Relaxed structures: NaSi

Biaxial strain was applied to NaSi in the (001) plane. Positive strain is tensile. The atoms and the rest of the lattice relaxed, so that the only stress is the imposed one.

NaSi (C2/c), relaxed in PBEsol (VASP):
{"group": "C2/c", "cell": {"a": 11.885, "b": 6.384, "c": 10.899, "beta": 117.1}, "sites": [["Na", "8f", 0.1368, 0.4091, 0.9515], ["Na", "8f", 0.1444, 0.1771, 0.644], ["Si", "8f", 0.0661, 0.3062, 0.1885], ["Si", "8f", 0.0958, 0.0473, 0.3586]]}

NaSi (C2/c), +0.8% biaxial strain in the (001) plane, relaxed in PBEsol (VASP):
{"group": "C2/c", "cell": {"a": 11.98, "b": 6.435, "c": 10.896, "beta": 117.8}, "sites": [["Na", "8f", 0.135, 0.408, 0.4518], ["Na", "8f", 0.1459, 0.1733, 0.1443], ["Si", "8f", 0.0645, 0.3018, 0.6879], ["Si", "8f", 0.0965, 0.0443, 0.8591]]}

NaSi (C2/c), +1.6% biaxial strain in the (001) plane, relaxed in PBEsol (VASP):
{"group": "C2/c", "cell": {"a": 12.075, "b": 6.487, "c": 10.895, "beta": 118.5}, "sites": [["Na", "8f", 0.1335, 0.4074, 0.9519], ["Na", "8f", 0.1473, 0.1702, 0.6444], ["Si", "8f", 0.0628, 0.297, 0.1872], ["Si", "8f", 0.0972, 0.0409, 0.3595]]}

NaSi (C2/c), +2.4% biaxial strain in the (001) plane, relaxed in PBEsol (VASP):
{"group": "C2/c", "cell": {"a": 12.17, "b": 6.538, "c": 10.898, "beta": 119.18}, "sites": [["Na", "8f", 0.132, 0.4071, 0.4517], ["Na", "8f", 0.1485, 0.166, 0.1445], ["Si", "8f", 0.0612, 0.2922, 0.6865], ["Si", "8f", 0.0979, 0.0376, 0.8599]]}

NaSi (C2/c), +2.4% biaxial strain in the (001) plane, other dimensions held, relaxed in PBEsol (VASP):
{"group": "C2/c", "cell": {"a": 12.17, "b": 6.538, "c": 10.953, "beta": 117.64}, "sites": [["Na", "8f", 0.1332, 0.4086, 0.4522], ["Na", "8f", 0.1476, 0.1662, 0.1436], ["Si", "8f", 0.0624, 0.297, 0.687], ["Si", "8f", 0.0957, 0.0416, 0.8578]]}
